Relaxed structures: Sr2UCoO6

In Sr2UCoO6, every Co atom was replaced by Mg, Zn or Cd. Each began in the structure of Sr2UCoO6, and the atoms and the lattice relaxed within its symmetry.

Sr2UCoO6 (Fm-3m), spin-polarized, unstable to distortion according to a learned potential, relaxed in PBEsol+U:
{"group": "Fm-3m", "cell": {"a": 8.192}, "sites": [["Co", "4b", 0, 0, 0.5], ["O", "24e", 0, 0, 0.2519], ["Sr", "8c", 0.25, 0.25, 0.25], ["U", "4a", 0, 0, 0]]}

Sr2UMgO6 (Fm-3m), unstable to distortion according to a learned potential, relaxed in PBEsol+U:
{"group": "Fm-3m", "cell": {"a": 8.204}, "sites": [["Mg", "4b", 0, 0, 0.5], ["O", "24e", 0, 0, 0.2513], ["Sr", "8c", 0.25, 0.25, 0.25], ["U", "4a", 0, 0, 0]]}

Sr2UZnO6 (Fm-3m), unstable to distortion according to a learned potential, relaxed in PBEsol+U:
{"group": "Fm-3m", "cell": {"a": 8.23}, "sites": [["O", "24e", 0, 0, 0.2503], ["Sr", "8c", 0.25, 0.25, 0.25], ["U", "4a", 0, 0, 0], ["Zn", "4b", 0, 0, 0.5]]}

Sr2UZnO6 (Fm-3m), unstable to distortion according to a learned potential, relaxed in HSE06:
{"group": "Fm-3m", "cell": {"a": 8.24}, "sites": [["O", "24e", 0, 0, 0.2483], ["Sr", "8c", 0.25, 0.25, 0.25], ["U", "4a", 0, 0, 0], ["Zn", "4b", 0, 0, 0.5]]}

Sr2UCdO6 (Fm-3m), unstable to distortion according to a learned potential, relaxed in PBEsol:
{"group": "Fm-3m", "cell": {"a": 8.496}, "sites": [["Cd", "4b", 0, 0, 0.5], ["O", "24e", 0, 0, 0.2416], ["Sr", "8c", 0.25, 0.25, 0.25], ["U", "4a", 0, 0, 0]]}

Sr2UCdO6 (Fm-3m), unstable to distortion according to a learned potential, relaxed in PBEsol+U:
{"group": "Fm-3m", "cell": {"a": 8.504}, "sites": [["Cd", "4b", 0, 0, 0.5], ["O", "24e", 0, 0, 0.242], ["Sr", "8c", 0.25, 0.25, 0.25], ["U", "4a", 0, 0, 0]]}
